Relaxed structures: In2AsN

The amount of Si in In2AsN was varied, by putting it in place of one N atom in cells of 32 and 16 atoms. In each cell the atoms and the lattice relaxed.

Si substituting for N in In2AsN (P-4m2), 12.5% Si, relaxed in PBEsol (VASP):
{"group": "I-42m", "cell": {"a": 11.211, "c": 11.129}, "sites": [["As", "16j", 0.0014, 0.2528, 0.2485], ["In", "8i", 0.1186, 0.1186, 0.3961], ["In", "8i", 0.1475, 0.1475, 0.893], ["In", "16j", 0.1213, 0.3736, 0.5979], ["N", "2b", 0, 0, 0.5], ["N", "4c", 0, 0.5, 0], ["N", "8i", 0.2378, 0.2378, 0.5008], ["Si", "2a", 0, 0, 0]]}

Si substituting for N in In2AsN (P-4m2), 25% Si, relaxed in PBEsol (VASP):
{"group": "I-4m2", "cell": {"a": 8.104, "c": 11.071}, "sites": [["As", "8h", 0.249, 0.251, 0.75], ["In", "8i", 0, 0.2449, 0.3984], ["In", "8i", 0, 0.2806, 0.8956], ["N", "2b", 0, 0, 0.5], ["N", "4f", 0, 0.5, 0.0066], ["Si", "2a", 0, 0, 0]]}
